Relaxed structures: Fe4CoPdNi2

One point defect at a time was put into Fe4CoPdNi2: Fe-on-Co antisite (site 2 of 2); Ni vacancy (site 4 of 4); Pd vacancy (next to 2 Co, 8 Fe and 3 Pd). The perfect cell has 48 atoms. Its lattice was held, and the atoms relaxed.

Fe4CoPdNi2 (Pm), spin-polarized, relaxed in PBEsol:
{"group": "Pm", "cell": {"a": 6.674, "b": 2.624, "c": 10.614, "beta": 97.43}, "sites": [["Co", "1b", 0.1211, 0.5, 0.423], ["Co", "1b", 0.5116, 0.5, 0.3161], ["Fe", "1a", 0.0266, 0, 0.9784], ["Fe", "1a", 0.1308, 0, 0.6165], ["Fe", "1a", 0.2173, 0, 0.2578], ["Fe", "1a", 0.4199, 0, 0.9165], ["Fe", "1a", 0.4285, 0, 0.4977], ["Fe", "1a", 0.6174, 0, 0.132], ["Fe", "1a", 0.8225, 0, 0.3386], ["Fe", "1a", 0.8322, 0, 0.7641], ["Ni", "1b", 0.1468, 0.5, 0.8099], ["Ni", "1b", 0.3012, 0.5, 0.0856], ["Ni", "1b", 0.722, 0.5, 0.9469], ["Ni", "1b", 0.9366, 0.5, 0.1595], ["Pd", "1b", 0.4863, 0.5, 0.7126], ["Pd", "1b", 0.7792, 0.5, 0.5448]]}

Fe4CoPdNi2 (Pm), spin-polarized, relaxed in r2SCAN:
{"group": "Pm", "cell": {"a": 6.735, "b": 2.699, "c": 10.636, "beta": 97.01}, "sites": [["Co", "1b", 0.1247, 0.5, 0.4219], ["Co", "1b", 0.509, 0.5, 0.3138], ["Fe", "1a", 0.0193, 0, 0.9847], ["Fe", "1a", 0.1283, 0, 0.6226], ["Fe", "1a", 0.2188, 0, 0.2531], ["Fe", "1a", 0.4268, 0, 0.4961], ["Fe", "1a", 0.4306, 0, 0.9137], ["Fe", "1a", 0.6171, 0, 0.132], ["Fe", "1a", 0.8216, 0, 0.341], ["Fe", "1a", 0.8331, 0, 0.7581], ["Ni", "1b", 0.1504, 0.5, 0.8214], ["Ni", "1b", 0.2959, 0.5, 0.0775], ["Ni", "1b", 0.7253, 0.5, 0.9457], ["Ni", "1b", 0.9375, 0.5, 0.1639], ["Pd", "1b", 0.4868, 0.5, 0.7114], ["Pd", "1b", 0.7746, 0.5, 0.543]]}

A neutral Fe-on-Co antisite (site 2 of 2) in Fe4CoPdNi2 (Pm), 48-atom cell, spin-polarized, relaxed in PBEsol:
48
Lattice="6.674 0 -0.0116 0 7.8711 0 -1.3535 0 10.5278" pbc="T T T"
Fe 6.475 2.63 0.211
Fe 6.469 5.247 0.211
Fe 6.475 7.865 0.211
Ni 1.783 1.312 0.556
Ni 1.781 3.938 0.559
Ni 1.781 6.556 0.559
Fe 3.751 2.627 0.873
Fe 3.754 5.247 0.873
Fe 3.751 7.867 0.873
Ni 5.436 1.312 1.975
Ni 5.437 3.936 1.983
Ni 5.437 6.559 1.983
Fe 0.801 2.625 2.485
Fe 0.8 5.247 2.486
Fe 0.801 7.87 2.485
Pd 3.042 1.312 3.02
Pd 3.042 3.936 3.023
Pd 3.042 6.559 3.023
Fe 5.289 0.001 4.018
Fe 5.289 2.623 4.018
Fe 5.288 5.247 4.023
Pd 0.854 1.312 4.784
Pd 0.861 3.936 4.788
Pd 0.861 6.559 4.788
Fe 3.136 0.007 5.283
Fe 3.136 2.617 5.283
Fe 3.134 5.247 5.286
Co 5.081 1.312 6.062
Co 5.08 3.935 6.061
Co 5.08 6.56 6.061
Fe 0.285 2.629 6.955
Fe 0.286 5.247 6.957
Fe 0.285 7.866 6.955
Fe 2.323 1.312 7.208
Co 2.334 3.941 7.197
Co 2.334 6.554 7.197
Fe 4.216 0.003 7.812
Fe 4.216 2.621 7.812
Fe 4.221 5.247 7.806
Ni -0.71 1.312 8.846
Ni -0.712 3.936 8.845
Ni -0.712 6.558 8.845
Fe 1.379 2.63 9.136
Fe 1.377 5.247 9.132
Fe 1.379 7.865 9.136
Ni 3.434 1.312 9.644
Ni 3.426 3.939 9.625
Ni 3.426 6.556 9.625

A neutral Fe-on-Co antisite (site 2 of 2) in Fe4CoPdNi2 (Pm), 48-atom cell, spin-polarized, relaxed in r2SCAN:
48
Lattice="6.7348 0 0.0156 0 8.0967 0 -1.3228 0 10.553" pbc="T T T"
Fe 6.58 0 0.162
Fe 6.58 2.699 0.162
Fe 6.579 5.398 0.166
Ni 1.766 1.349 0.592
Ni 1.769 4.05 0.591
Ni 1.769 6.746 0.591
Fe 3.724 0.003 0.915
Fe 3.724 2.695 0.915
Fe 3.721 5.398 0.916
Ni 5.498 1.349 1.897
Ni 5.495 4.048 1.892
Ni 5.495 6.747 1.892
Fe 0.81 2.708 2.562
Fe 0.808 5.398 2.562
Fe 0.81 8.087 2.562
Pd 3.077 1.349 3.055
Pd 3.083 4.049 3.054
Pd 3.083 6.747 3.054
Fe 5.377 2.701 3.994
Fe 5.374 5.398 3.996
Fe 5.377 8.094 3.994
Pd 0.904 1.349 4.816
Pd 0.92 4.049 4.825
Pd 0.92 6.746 4.825
Fe 3.195 0.008 5.326
Fe 3.195 2.691 5.326
Fe 3.196 5.398 5.328
Co 5.131 1.349 6.116
Co 5.125 4.049 6.113
Co 5.125 6.746 6.113
Fe 0.322 2.709 6.947
Fe 0.322 8.087 6.947
Fe 0.329 5.398 6.954
Fe 2.377 1.349 7.258
Co 2.393 4.051 7.251
Co 2.393 6.744 7.251
Fe 4.275 0.001 7.895
Fe 4.275 2.698 7.895
Fe 4.27 5.398 7.891
Ni -0.665 1.349 8.816
Ni -0.684 4.053 8.825
Ni -0.684 6.743 8.825
Fe 1.428 2.711 9.187
Fe 1.429 5.398 9.171
Fe 1.428 8.084 9.187
Ni 3.525 1.349 9.747
Ni 3.517 4.05 9.741
Ni 3.517 6.745 9.741

A neutral Ni vacancy (site 4 of 4) in Fe4CoPdNi2 (Pm), 48-atom cell, spin-polarized, relaxed in PBEsol:
47
Lattice="6.674 0 -0.0116 0 7.8711 0 -1.3535 0 10.5278" pbc="T T T"
Fe -0.022 0.064 0.218
Fe -0.022 2.56 0.218
Fe 6.455 5.247 0.181
Ni 1.78 4.018 0.549
Ni 1.78 6.477 0.549
Fe 3.561 0.074 0.894
Fe 3.561 2.55 0.894
Fe 3.761 5.247 0.893
Ni 5.423 1.312 1.884
Ni 5.419 3.864 1.885
Ni 5.419 6.631 1.885
Fe 0.838 0.01 2.473
Fe 0.838 2.614 2.473
Fe 0.751 5.247 2.479
Pd 3.034 3.937 3.022
Pd 3.034 6.558 3.022
Pd 3.062 1.312 3.088
Fe 5.306 2.625 3.988
Fe 5.283 5.247 3.958
Fe 5.306 7.87 3.988
Pd 0.865 1.312 4.797
Pd 0.858 3.936 4.784
Pd 0.858 6.559 4.784
Fe 3.143 2.641 5.303
Fe 3.143 5.247 5.293
Fe 3.143 7.854 5.303
Co 5.077 1.312 6.054
Co 5.078 3.947 6.072
Co 5.078 6.548 6.072
Fe 0.292 2.627 6.946
Fe 0.292 7.868 6.946
Fe 0.295 5.247 6.955
Co 2.335 1.312 7.215
Co 2.337 3.934 7.219
Co 2.337 6.561 7.219
Fe 4.207 0.001 7.823
Fe 4.207 2.623 7.823
Fe 4.194 5.247 7.88
Ni -0.734 1.312 8.784
Ni -0.7 3.936 8.833
Ni -0.7 6.559 8.833
Fe 1.344 0.024 9.149
Fe 1.344 2.599 9.149
Fe 1.427 5.247 9.133
Ni 3.434 1.312 9.708
Ni 3.439 3.848 9.714
Ni 3.439 6.647 9.714

A neutral Ni vacancy (site 4 of 4) in Fe4CoPdNi2 (Pm), 48-atom cell, spin-polarized, relaxed in r2SCAN:
47
Lattice="6.7348 0 0.0156 0 8.0967 0 -1.3228 0 10.553" pbc="T T T"
Fe 6.708 0.035 0.205
Fe 6.708 2.664 0.205
Fe 6.555 5.398 0.16
Ni 1.791 4.122 0.558
Ni 1.791 6.673 0.558
Fe 3.615 0.035 0.929
Fe 3.615 2.664 0.929
Fe 3.758 5.398 0.928
Ni 5.509 1.349 1.867
Ni 5.487 4.014 1.872
Ni 5.487 6.782 1.872
Fe 0.839 2.729 2.521
Fe 0.802 5.398 2.541
Fe 0.839 8.067 2.521
Pd 3.107 1.349 3.092
Pd 3.08 4.049 3.055
Pd 3.08 6.746 3.055
Fe 5.395 2.706 3.989
Fe 5.362 5.398 3.982
Fe 5.395 8.09 3.989
Pd 0.911 1.349 4.814
Pd 0.911 4.047 4.821
Pd 0.911 6.748 4.821
Fe 3.185 2.709 5.337
Fe 3.199 5.398 5.335
Fe 3.185 8.086 5.337
Co 5.112 1.349 6.101
Co 5.119 4.05 6.123
Co 5.119 6.745 6.123
Fe 0.32 0.002 6.946
Fe 0.32 2.697 6.946
Fe 0.323 5.398 6.955
Co 2.39 1.349 7.252
Co 2.394 4.046 7.254
Co 2.394 6.75 7.254
Fe 4.263 0.006 7.903
Fe 4.263 2.693 7.903
Fe 4.253 5.398 7.925
Ni -0.712 1.349 8.815
Ni -0.692 4.047 8.823
Ni -0.692 6.749 8.823
Fe 1.391 0.012 9.167
Fe 1.391 2.687 9.167
Fe 1.455 5.398 9.156
Ni 3.488 1.349 9.79
Ni 3.524 3.996 9.777
Ni 3.524 6.8 9.777

A neutral Pd vacancy (next to 2 Co, 8 Fe and 3 Pd) in Fe4CoPdNi2 (Pm), 48-atom cell, spin-polarized, relaxed in PBEsol:
47
Lattice="6.674 0 -0.0116 0 7.8711 0 -1.3535 0 10.5278" pbc="T T T"
Fe 6.465 0.013 0.217
Fe 6.465 2.611 0.217
Fe 6.478 5.247 0.212
Ni 1.791 1.312 0.553
Ni 1.792 3.927 0.561
Ni 1.792 6.568 0.561
Fe 3.784 0.024 0.873
Fe 3.784 2.6 0.873
Fe 3.764 5.247 0.884
Ni 5.449 3.927 2.004
Ni 5.449 6.567 2.004
Ni 5.475 1.312 2.05
Fe 0.818 0.003 2.508
Fe 0.818 2.621 2.508
Fe 0.806 5.247 2.484
Pd 3.03 1.312 3.019
Pd 3.045 3.93 3.029
Pd 3.045 6.565 3.029
Fe 5.289 5.247 4.035
Fe 5.283 0.009 4.063
Fe 5.283 2.615 4.063
Pd 0.856 3.882 4.775
Pd 0.856 6.613 4.775
Fe 3.062 0.048 5.28
Fe 3.062 2.576 5.28
Fe 3.13 5.247 5.285
Co 5.037 1.312 6.079
Co 5.076 3.929 6.063
Co 5.076 6.566 6.063
Fe 0.298 0.051 6.878
Fe 0.298 2.572 6.878
Fe 0.289 5.247 6.94
Co 2.343 1.312 7.215
Co 2.322 3.934 7.187
Co 2.322 6.561 7.187
Fe 4.219 2.634 7.81
Fe 4.214 5.247 7.805
Fe 4.219 7.861 7.81
Ni -0.709 1.312 8.831
Ni -0.704 3.932 8.835
Ni -0.704 6.563 8.835
Fe 1.374 0.001 9.12
Fe 1.374 2.623 9.12
Fe 1.381 5.247 9.133
Ni 3.425 1.312 9.604
Ni 3.427 3.936 9.624
Ni 3.427 6.559 9.624

A neutral Pd vacancy (next to 2 Co, 8 Fe and 3 Pd) in Fe4CoPdNi2 (Pm), 48-atom cell, spin-polarized, relaxed in r2SCAN:
47
Lattice="6.7348 0 0.0156 0 8.0967 0 -1.3228 0 10.553" pbc="T T T"
Fe 6.595 2.701 0.171
Fe 6.608 5.398 0.185
Fe 6.595 8.095 0.171
Ni 1.775 1.349 0.595
Ni 1.798 4.036 0.574
Ni 1.798 6.76 0.574
Fe 3.74 0.012 0.923
Fe 3.74 2.687 0.923
Fe 3.738 5.398 0.926
Ni 5.499 4.032 1.914
Ni 5.499 6.764 1.914
Ni 5.523 1.349 1.957
Fe 0.804 5.398 2.532
Fe 0.805 2.743 2.595
Fe 0.805 8.053 2.595
Pd 3.015 1.349 3.057
Pd 3.078 4.045 3.059
Pd 3.078 6.75 3.059
Fe 5.331 0.002 4.044
Fe 5.331 2.697 4.044
Fe 5.381 5.398 4
Pd 0.915 4.012 4.815
Pd 0.915 6.783 4.815
Fe 3.107 0.047 5.328
Fe 3.107 2.652 5.328
Fe 3.202 5.398 5.33
Co 5.083 1.349 6.119
Co 5.127 4.043 6.117
Co 5.127 6.753 6.117
Fe 0.349 0.059 6.856
Fe 0.349 2.64 6.856
Fe 0.326 5.398 6.94
Co 2.387 4.047 7.249
Co 2.387 6.749 7.249
Co 2.41 1.349 7.263
Fe 4.28 2.706 7.898
Fe 4.272 5.398 7.895
Fe 4.28 8.089 7.898
Ni -0.671 1.349 8.808
Ni -0.663 4.044 8.805
Ni -0.663 6.752 8.805
Fe 1.436 0.007 9.157
Fe 1.436 2.692 9.157
Fe 1.447 5.398 9.178
Ni 3.535 1.349 9.75
Ni 3.534 4.047 9.749
Ni 3.534 6.749 9.749
